Computed properties of ZrPbTeSe6 (Cm)

This crystal was derived from Sn2TeSe6 (C2/m) by replacing Sn by Pb, then replacing 50% of the Pb by Zr in an ordered pattern.

Our DFT code relaxed the cell in PBEsol, with our DFT code's soft PAW datasets, plane waves to 420 eV, Gaussian smearing of 0.1 eV. A copy was also relaxed with the machine-learned potential MACE-MPA-0 and r2SCAN (our DFT code).

Computing times, on virtual CPUs of a shared AMD EPYC server
Method | k-points | One run
PBEsol (our DFT code) | 7×3×7 | 1.9 min on 1 CPU
r2SCAN (our DFT code) | 7×3×7 | 1.7 min on 1 CPU
M06-SX (VASP) | 4×2×4 | not given
HSE06 (VASP) | 4×2×4 | not given
MACE-MPA-0 | n/a | under 1 s on 1 CPU
One run is the wall time to compute the 9-atom cell from scratch, at fixed geometry with those k-points, plus any analysis of its bands, orbitals and charges, which differs between methods.

Property | PBEsol | MACE-MPA-0 | r2SCAN
Formation energy (eV/atom) | −0.446 | −0.489 | −0.545
Volume per atom (Å³) | 25.50 | 29.79 | 28.60
Bulk modulus (GPa) | n/a | 14 | 21
Shear modulus (GPa) | n/a | 7 | 12
Debye temperature from elasticity (K) | n/a | 122 | 153

It has no band gap in PBEsol.

At 0 K, PBEsol finds almost no stiffness against one strain, though r2SCAN finds no imaginary vibration at the zone centre.

The crystal is monoclinic (Cm). Its primitive cell in POSCAR format:
ZrPbTeSe6
1.0
0 3.842 0
-1.8317 0 8.7962
6.7023 -1.921 0.4298
Se Zr Pb Te
6 1 1 1
Direct
0.1978 0.1174 0.3955
0.8004 0.8511 0.6008
0.1412 0.5714 0.2823
0.8771 0.467 0.7542
0.5359 0.7887 0.0719
0.4474 0.2021 0.8948
0.3407 0.6576 0.6815
0.6627 0.3407 0.3255
0.9968 0.0039 0.9935

Zr has 6 Se at 2.66 to 2.72 Å; Te has 6 Se at 2.75 to 2.83 Å; Pb has 6 Se at 2.86 to 2.98 Å.